Monoclinic Ca4Zn2Ni3Ru from first principles

Ca4Zn2Ni3Ru was built from Ca2MgNi2 (Immm) by replacing Mg by Zn, then replacing 25% of the Ni by Ru in an ordered pattern.

How was it computed?
The DFT code relaxed the cell in r2SCAN, with the DFT code's soft PAW datasets, plane waves to 500 eV, Gaussian smearing of 0.1 eV. A copy was also relaxed with the hybrid HISS.

Computing times, on virtual CPUs of a shared AMD EPYC server
Method | k-points | One run
r2SCAN | 6×6×5 | 2.5 min on 1 CPU
HISS | 6×6×5 | 2.9 min on 6 CPUs
One run is the wall time to compute the 10-atom cell from scratch, at fixed geometry with those k-points, plus any analysis of its bands, orbitals and charges, which differs between methods.

The properties listed below are for a state with no moment on Ni. HISS tends to make a metal's bands too wide and its moments too large, so a GGA is often nearer to measurement. HISS is a doubly range-separated hybrid on PBE, with exact exchange only at middle range. The density of states is a broadened average over interpolated bands, and can be 20% or more from the value at the Fermi level itself.

Where are the atoms?
The crystal is monoclinic (Cm). Its primitive cell in JSON:
{"lattice_angstrom": [[-4.4244, 2.6008, -2.0868], [4.4244, 2.6008, -2.0868], [0.0, -5.2058, -4.179]], "species": ["Zn", "Zn", "Ca", "Ca", "Ca", "Ca", "Ru", "Ni", "Ni", "Ni"], "fractional": [[0.7425, 0.7425, 0.7424], [0.257, 0.257, 0.2582], [0.692, 0.2968, 0.0004], [0.2048, 0.8057, 0.5003], [0.2968, 0.692, 0.0004], [0.8057, 0.2048, 0.5003], [0.8708, 0.8708, 0.1288], [0.3648, 0.3648, 0.6347], [0.6385, 0.6385, 0.3642], [0.1272, 0.1272, 0.8703]]}

What does the calculation predict?
Property | Method and value
Formation energy (eV/atom) | r2SCAN gives −0.157
Volume per atom (Å³) | r2SCAN gives 19.23, HISS gives 19.43
Density of states within 0.4 eV of E_F (states/eV per atom) | r2SCAN gives 0.59, HISS gives 0.32

It has no band gap in r2SCAN. It has none in HISS either.

What is known of its stability?
At 0 K, r2SCAN finds no imaginary vibration at the zone centre. Its r2SCAN energy of mixing from Ca2ZnNi2 and Ca2ZnRu2 in the Immm structure is +19 meV/atom.